Relaxed structures: FeGaO4

Biaxial strain was applied to FeGaO4 in the (001) plane. Positive strain is tensile. The atoms and the rest of the lattice relaxed, so that the only stress is the imposed one.

FeGaO4 (I41md), -1.6% biaxial strain in the (001) plane, spin-polarized, relaxed in r2SCAN:
{"group": "Imm2", "cell": {"a": 6.166, "b": 6.166, "c": 5.852}, "sites": [["Fe", "2a", 0, 0, 0.7562], ["Fe", "2b", 0, 0.5, 0.0062], ["Ga", "2a", 0, 0, 0.2426], ["Ga", "2b", 0, 0.5, 0.4926], ["O", "4c", 0.1933, 0, 0.5083], ["O", "4c", 0.1941, 0, 0.978], ["O", "4d", 0, 0.306, 0.2279], ["O", "4d", 0, 0.3068, 0.7585]]}

FeGaO4 (I41md), -1.6% biaxial strain in the (001) plane, spin-polarized, relaxed in PBEsol:
{"group": "I4_1md", "cell": {"a": 6.154, "c": 5.858}, "sites": [["Fe", "4a", 0, 0, 0.7546], ["Ga", "4a", 0, 0, 0.2434], ["O", "8b", 0, 0.3055, 0.2268], ["O", "8b", 0, 0.3065, 0.7599]]}

FeGaO4 (I41md), -0.8% biaxial strain in the (001) plane, spin-polarized, relaxed in r2SCAN:
{"group": "Imm2", "cell": {"a": 6.216, "b": 6.216, "c": 5.82}, "sites": [["Fe", "2a", 0, 0, 0.756], ["Fe", "2b", 0, 0.5, 0.0061], ["Ga", "2a", 0, 0, 0.2426], ["Ga", "2b", 0, 0.5, 0.4927], ["O", "4c", 0.1933, 0, 0.5083], ["O", "4c", 0.1939, 0, 0.9781], ["O", "4d", 0, 0.3062, 0.2279], ["O", "4d", 0, 0.3068, 0.7585]]}

FeGaO4 (I41md), -0.8% biaxial strain in the (001) plane, spin-polarized, relaxed in PBEsol:
{"group": "I4_1md", "cell": {"a": 6.204, "c": 5.825}, "sites": [["Fe", "4a", 0, 0, 0.7545], ["Ga", "4a", 0, 0, 0.2434], ["O", "8b", 0, 0.3057, 0.2269], ["O", "8b", 0, 0.3064, 0.7599]]}

FeGaO4 (I41md), +0.8% biaxial strain in the (001) plane, spin-polarized, relaxed in r2SCAN:
{"group": "Imm2", "cell": {"a": 6.316, "b": 6.316, "c": 5.762}, "sites": [["Fe", "2a", 0, 0, 0.7557], ["Fe", "2b", 0, 0.5, 0.0058], ["Ga", "2a", 0, 0, 0.2427], ["Ga", "2b", 0, 0.5, 0.4927], ["O", "4c", 0.1929, 0, 0.5082], ["O", "4c", 0.1932, 0, 0.9783], ["O", "4d", 0, 0.3068, 0.2282], ["O", "4d", 0, 0.3071, 0.7584]]}

FeGaO4 (I41md), +0.8% biaxial strain in the (001) plane, spin-polarized, relaxed in PBEsol:
{"group": "I4_1md", "cell": {"a": 6.304, "c": 5.765}, "sites": [["Fe", "4a", 0, 0, 0.7544], ["Ga", "4a", 0, 0, 0.2433], ["O", "8b", 0, 0.3062, 0.2271], ["O", "8b", 0, 0.3066, 0.7598]]}

FeGaO4 (I41md), +1.6% biaxial strain in the (001) plane, spin-polarized, relaxed in r2SCAN:
{"group": "Imm2", "cell": {"a": 6.366, "b": 6.366, "c": 5.736}, "sites": [["Fe", "2a", 0, 0, 0.7556], ["Fe", "2b", 0, 0.5, 0.0057], ["Ga", "2a", 0, 0, 0.2427], ["Ga", "2b", 0, 0.5, 0.4927], ["O", "4c", 0.1926, 0, 0.5081], ["O", "4c", 0.1928, 0, 0.9784], ["O", "4d", 0, 0.3073, 0.2283], ["O", "4d", 0, 0.3074, 0.7583]]}

FeGaO4 (I41md), +1.6% biaxial strain in the (001) plane, spin-polarized, relaxed in PBEsol:
{"group": "I4_1md", "cell": {"a": 6.354, "c": 5.738}, "sites": [["Fe", "4a", 0, 0, 0.7544], ["Ga", "4a", 0, 0, 0.2433], ["O", "8b", 0, 0.3066, 0.2272], ["O", "8b", 0, 0.3069, 0.7597]]}

FeGaO4 (I41md), +1.6% biaxial strain in the (001) plane, other dimensions held, spin-polarized, relaxed in r2SCAN:
{"group": "I4_1md", "cell": {"a": 6.366, "c": 5.79}, "sites": [["Fe", "4a", 0, 0, 0.7561], ["Ga", "4a", 0, 0, 0.2425], ["O", "8b", 0, 0.3076, 0.2281], ["O", "8b", 0, 0.3081, 0.7584]]}

FeGaO4 (I41md), +1.6% biaxial strain in the (001) plane, other dimensions held, spin-polarized, relaxed in PBEsol:
{"group": "I4_1md", "cell": {"a": 6.354, "c": 5.794}, "sites": [["Fe", "4a", 0, 0, 0.7547], ["Ga", "4a", 0, 0, 0.2431], ["O", "8b", 0, 0.307, 0.2268], ["O", "8b", 0, 0.3076, 0.76]]}
